Relaxed structures: Ru7Ni3

The amount of Pt in Ru7Ni3 was varied, by putting it in place of one Ru atom (site 4 of 4) in cells of 30 and 10 atoms. In each cell the atoms and the lattice relaxed.

Ru7Ni3 (P-6m2), spin-polarized, relaxed in PBEsol (our DFT code):
{"group": "P-6m2", "cell": {"a": 2.661, "c": 20.574}, "sites": [["Ni", "1a", 0, 0, 0], ["Ni", "2h", "1/3", "2/3", 0.0919], ["Ru", "1d", "1/3", "2/3", 0.5], ["Ru", "2g", 0, 0, 0.1896], ["Ru", "2g", 0, 0, 0.3958], ["Ru", "2h", "1/3", "2/3", 0.2917]]}

Ru7Ni3 (P-6m2), spin-polarized, relaxed in MS-PBEl (VASP):
{"group": "P-6m2", "cell": {"a": 2.67, "c": 20.619}, "sites": [["Ni", "1a", 0, 0, 0], ["Ni", "2h", "1/3", "2/3", 0.0912], ["Ru", "1d", "1/3", "2/3", 0.5], ["Ru", "2g", 0, 0, 0.1893], ["Ru", "2g", 0, 0, 0.3956], ["Ru", "2h", "1/3", "2/3", 0.2916]]}

Pt substituting for Ru (site 4 of 4) in Ru7Ni3 (P-6m2), 4.76% Pt, spin-polarized, relaxed in PBEsol (our DFT code):
{"group": "P-62m", "cell": {"a": 4.616, "c": 20.604}, "sites": [["Ni", "2e", 0, 0, 0.0919], ["Ni", "3f", 0, 0.3324, 0], ["Ni", "4h", "1/3", "2/3", 0.0916], ["Pt", "1b", 0, 0, 0.5], ["Ru", "2d", "1/3", "2/3", 0.5], ["Ru", "2e", 0, 0, 0.2915], ["Ru", "4h", "1/3", "2/3", 0.2911], ["Ru", "6i", 0, 0.3333, 0.1895], ["Ru", "6i", 0, 0.3357, 0.3939]]}

Pt substituting for Ru (site 4 of 4) in Ru7Ni3 (P-6m2), 4.76% Pt, spin-polarized, relaxed in r2SCAN (our DFT code) (doubtful):
{"group": "P-62m", "cell": {"a": 4.638, "c": 20.706}, "sites": [["Ni", "2e", 0, 0, 0.0916], ["Ni", "3f", 0, 0.6674, 0], ["Ni", "4h", "1/3", "2/3", 0.0913], ["Pt", "1b", 0, 0, 0.5], ["Ru", "2d", "1/3", "2/3", 0.5], ["Ru", "2e", 0, 0, 0.2918], ["Ru", "4h", "1/3", "2/3", 0.2914], ["Ru", "6i", 0, 0.6643, 0.3939], ["Ru", "6i", 0, 0.6666, 0.19]]}

Pt substituting for Ru (site 4 of 4) in Ru7Ni3 (P-6m2), 14.3% Pt, spin-polarized, relaxed in PBEsol (our DFT code):
10
Lattice="2.6698 0 0 -1.3349 2.3121 0 0 0 20.7561" pbc="T T T"
Ni 0 0 0
Ni 0 1.541 1.89
Ru 0 0 3.911
Ru 0 1.541 6.001
Ru 0 0 8.082
Pt 0 1.541 10.378
Ru 0 0 12.674
Ru 0 1.541 14.755
Ru 0 0 16.845
Ni 0 1.541 18.866

Pt substituting for Ru (site 4 of 4) in Ru7Ni3 (P-6m2), 14.3% Pt, spin-polarized, relaxed in r2SCAN (our DFT code) (doubtful):
10
Lattice="2.6817 0 0 -1.3408 2.3224 0 0 0 20.8695" pbc="T T T"
Ni 0 0 0
Ni 0 1.548 1.89
Ru 0 0 3.938
Ru 0 1.548 6.035
Ru 0 0 8.119
Pt 0 1.548 10.435
Ru 0 0 12.751
Ru 0 1.548 14.834
Ru 0 0 16.931
Ni 0 1.548 18.979
